Magnetic moments of Sc4Fe7P2 (Pbam)

The starting structure is that of Sc4Pt7Si2 (Pbam), with Pt replaced by Fe, and Si replaced by P.

Method
VASP relaxed the atoms and the lattice in PBE, with PBE PAW potentials (P, Sc_sv, Fe_pv), a 520 eV cutoff, Gaussian smearing of 0.1 eV and 4×2×8 k-points along the computed cell's own vectors. The spins are collinear and spin–orbit coupling is left out, so no moment has an orbital part. An atom's moment is the part within a sphere round it, so the atoms' moments needn't add up to the cell's. In a test, such moments on V to Ni lay typically 0.2 to 0.4 μB from measured ordered moments. In a test, a search of spin orders like the one below ended with antiparallel spins for three in four known antiferromagnets, and with parallel ones for seven in eight ferromagnets.

Computing times, on virtual CPUs of a shared Intel Xeon server
Method | k-points | Work | Runs | Total CPU time
PBE (VASP) | 4×2×8 | 1 cell of 26 atoms, relaxed | 7 | 67 h
A total includes any relaxation, mostly from another method's geometry, and further runs for band edges, spin states, other properties or references, whose cells and meshes can differ.

The PBE formation energy is against the pure elements, each relaxed by the same method, and has no fitted corrections. In a test on known compounds, such values lay typically 0.05 eV per atom from measured enthalpies, and over 0.18 in one case of ten. It doesn't show whether the crystal is stable against other compounds.

Structure
The crystal is orthorhombic (Pbam). Its 26-atom cell in JSON:
{"lattice_angstrom": [[6.6151, 0.0, 0.0], [0.0, 16.3117, 0.0], [0.0, 0.0, 3.4071]], "species": ["P", "P", "P", "P", "Sc", "Sc", "Sc", "Sc", "Sc", "Sc", "Sc", "Sc", "Fe", "Fe", "Fe", "Fe", "Fe", "Fe", "Fe", "Fe", "Fe", "Fe", "Fe", "Fe", "Fe", "Fe"], "fractional": [[0.8202, 0.3031, 0.5], [0.1798, 0.6968, 0.5], [0.3202, 0.1968, 0.5], [0.6798, 0.8032, 0.5], [0.2997, 0.453, 0.0], [0.7003, 0.547, 0.0], [0.7997, 0.047, 0.0], [0.2003, 0.953, 0.0], [0.5179, 0.2887, 0.0], [0.4821, 0.7113, 0.0], [0.0179, 0.2113, 0.0], [0.9821, 0.7887, 0.0], [0.9036, 0.3917, 0.0], [0.0964, 0.6083, 0.0], [0.4036, 0.1083, 0.0], [0.5964, 0.8917, 0.0], [0.6243, 0.4223, 0.5], [0.3757, 0.5777, 0.5], [0.1243, 0.0777, 0.5], [0.8757, 0.9223, 0.5], [0.5, 0.0, 0.5], [0.0, 0.5, 0.5], [0.1729, 0.3321, 0.5], [0.8271, 0.6679, 0.5], [0.6729, 0.1679, 0.5], [0.3271, 0.8321, 0.5]]}

Spin moments in μB, in the same order of atoms:
PBE: −0.02 −0.02 0.02 0.02 −0.34 −0.34 0.34 0.34 −0.04 −0.04 0.04 0.04 2.10 2.10 −2.10 −2.10 1.81 1.81 −1.81 −1.81 −2.16 2.16 1.70 1.70 −1.70 −1.70

Results
Net spin moment of the 26-atom cell: PBE gives 0.00 μB
Formation energy: PBE gives −0.412 eV/atom
Volume: PBE gives 14.14 Å³ per atom

In PBE the state given has antiparallel spins that cancel, and no gap or one of under 0.1 eV. Its spins started with sizes of 3 μB on Fe. The crystal was first relaxed from a start with parallel spins, and two other patterns of signs were then tried at that geometry. The lower lay 13 meV per atom of Fe below the first state, so it was relaxed in its turn and is the one given. The first had parallel spins, with a net moment of 21.69 μB for this cell. An order that wasn't tried may lie lower. The relaxation kept the symmetry of the atoms and their starting spins. Any distortions of under 0.02 Å were then averaged out.